Relaxed structures: YGe2SbTe5

Hydrostatic pressure was applied to YGe2SbTe5. The atoms and the lattice relaxed at each pressure.

YGe2SbTe5 (P3m1), at 1 GPa, relaxed in rev-vdW-DF2 (VASP):
{"group": "P3m1", "cell": {"a": 4.244, "c": 17.076}, "sites": [["Ge", "1b", "1/3", "2/3", 0.8947], ["Ge", "1c", "2/3", "1/3", 0.0957], ["Sb", "1a", 0, 0, 0.6784], ["Te", "1a", 0, 0, 0.0032], ["Te", "1b", "1/3", "2/3", 0.2061], ["Te", "1b", "1/3", "2/3", 0.5795], ["Te", "1c", "2/3", "1/3", 0.4199], ["Te", "1c", "2/3", "1/3", 0.8031], ["Y", "1a", 0, 0, 0.3192]]}

YGe2SbTe5 (P3m1), at 2 GPa, relaxed in rev-vdW-DF2 (VASP):
{"group": "P3m1", "cell": {"a": 4.215, "c": 16.964}, "sites": [["Ge", "1b", "1/3", "2/3", 0.8947], ["Ge", "1c", "2/3", "1/3", 0.0959], ["Sb", "1a", 0, 0, 0.678], ["Te", "1a", 0, 0, 0.0031], ["Te", "1b", "1/3", "2/3", 0.2062], ["Te", "1b", "1/3", "2/3", 0.5782], ["Te", "1c", "2/3", "1/3", 0.4215], ["Te", "1c", "2/3", "1/3", 0.8028], ["Y", "1a", 0, 0, 0.3196]]}

YGe2SbTe5 (P3m1), at 4 GPa, relaxed in rev-vdW-DF2 (VASP):
{"group": "P3m1", "cell": {"a": 4.161, "c": 16.793}, "sites": [["Ge", "1b", "1/3", "2/3", 0.8948], ["Ge", "1c", "2/3", "1/3", 0.0961], ["Sb", "1a", 0, 0, 0.6775], ["Te", "1a", 0, 0, 0.0027], ["Te", "1b", "1/3", "2/3", 0.2061], ["Te", "1b", "1/3", "2/3", 0.5764], ["Te", "1c", "2/3", "1/3", 0.4237], ["Te", "1c", "2/3", "1/3", 0.8024], ["Y", "1a", 0, 0, 0.3202]]}
